Relaxed structures: Zr2CN

Films of Zr2CN with (110) faces were cut to different thicknesses. Each has the bulk's composition, and bare surfaces. Indices refer to the conventional cell of the ordered crystal (P4/mmm). On the cubic axes of the simpler crystal in which C and N aren't told apart, (110) is of the type {100}. The in-plane lattice was held at the bulk's, and all atoms relaxed.

The (110) surface of Zr2CN (P4/mmm), 4.6 Å film, relaxed in PBEsol:
8
Lattice="4.6091 0 0 0 4.6122 0 0 0 15.3061" pbc="T T F"
N 2.305 0 6.53
C 0 2.306 6.506
Zr 0 0 6.57
Zr 2.305 2.306 6.6
Zr 2.305 0 8.706
Zr 0 2.306 8.737
C 0 0 8.8
N 2.305 2.306 8.776

The (110) surface of Zr2CN (P4/mmm), 6.9 Å film, relaxed in PBEsol:
12
Lattice="4.6091 0 0 0 4.6122 0 0 0 17.6121" pbc="T T F"
N 2.305 0 6.524
C 0 2.306 6.459
Zr 0 0 6.586
Zr 2.305 2.306 6.628
C 0 0 8.806
Zr 2.305 0 8.806
Zr 0 2.306 8.806
N 2.305 2.306 8.806
Zr 0 0 11.026
Zr 2.305 2.306 10.984
N 2.305 0 11.088
C 0 2.306 11.154

The (110) surface of Zr2CN (P4/mmm), 9.2 Å film, relaxed in PBEsol:
16
Lattice="4.6091 0 0 0 4.6122 0 0 0 19.9182" pbc="T T F"
N 2.305 0 6.547
C 0 2.306 6.457
Zr 0 0 6.584
Zr 2.305 2.306 6.62
C 0 0 8.75
N 2.305 2.306 8.743
Zr 2.305 0 8.85
Zr 0 2.306 8.838
Zr 0 0 11.08
Zr 2.305 2.306 11.069
N 2.305 0 11.175
C 0 2.306 11.169
Zr 2.305 0 13.298
Zr 0 2.306 13.334
N 2.305 2.306 13.371
C 0 0 13.461
